Crystal record: RhCu4 (I4/m)

The starting structure is a calculated one from the Alexandria database (agm003195014).

Method
We optimised the atoms and lattice with plane-wave r2SCAN in VASP, keeping the symmetry. We then ran LDA+SOC (GPAW) on the result. For comparison we relaxed it with PBEsol (Quantum ESPRESSO) and the machine-learned potential MACE-MPA-0.

Computing times, on virtual CPUs of a shared AMD EPYC server
Method | k-points | One run
r2SCAN (VASP) | 11×11×11 | not given
r2SCAN (GPAW) | 11×11×11 | 3 min on 8 CPUs
PBEsol (Quantum ESPRESSO) | 11×11×11 | not given
LDA+SOC (GPAW) | 11×11×11 | 3.5 min on 4 CPUs
MS2 (VASP) | 11×11×11 | not given
MACE-MPA-0 | n/a | under 1 s on 1 CPU
PBEsol+DMFT (w2dynamics) | 12×12×12 | not given
One run is the wall time to compute the 5-atom cell from scratch, at fixed geometry with those k-points, plus any analysis of its bands, orbitals and charges, which differs between methods. DMFT's k-points and times are for primitive cells, which can have fewer atoms, and one run covers its bands and all the iterations of its loop.

The density of states is a broadened average over interpolated bands, and can be 20% or more from the value at the Fermi level itself. A review of the runs doubts the density of states, as the average over energy may be far from the value at the Fermi level itself, and can even change the other way.

Structure
data_RhCu4
_symmetry_space_group_name_H-M 'I4/m'
_symmetry_Int_Tables_number 87
_cell_length_a 5.713
_cell_length_b 5.713
_cell_length_c 3.691
_cell_angle_alpha 90
_cell_angle_beta 90
_cell_angle_gamma 90
loop_
_atom_site_label
_atom_site_fract_x
_atom_site_fract_y
_atom_site_fract_z
Cu1 0.1978 0.4039 0
Rh1 0 0 0

Properties
Property | Method and value
Formation energy (eV/atom) | r2SCAN gives 0.022, PBEsol gives 0.038, MACE-MPA-0 gives 0.019
Volume per atom (Å³) | r2SCAN gives 12.05, PBEsol gives 11.84, MACE-MPA-0 gives 12.53
Bulk modulus (GPa) | MACE-MPA-0 gives 152
Density of states within 0.4 eV of E_F (states/eV per atom) | r2SCAN gives 0.57, PBEsol gives 0.65, LDA+SOC gives 0.64

It has no band gap in r2SCAN, and the states at the Fermi level are mainly Rh d and Cu d. Dynamical mean-field theory (PBEsol+DMFT in w2dynamics; U = 4.5 eV and J = 0.67 eV on Rh d) describes the paramagnet at 600 K. Such results depend on U and J. The paramagnet is a Fermi liquid. It has a mass enhancement of 1.1 and no large unscreened d moment.

Stability
At 0 K, MACE-MPA-0 finds no imaginary vibration in a supercell of 40 atoms. In r2SCAN it is unstable against its elements.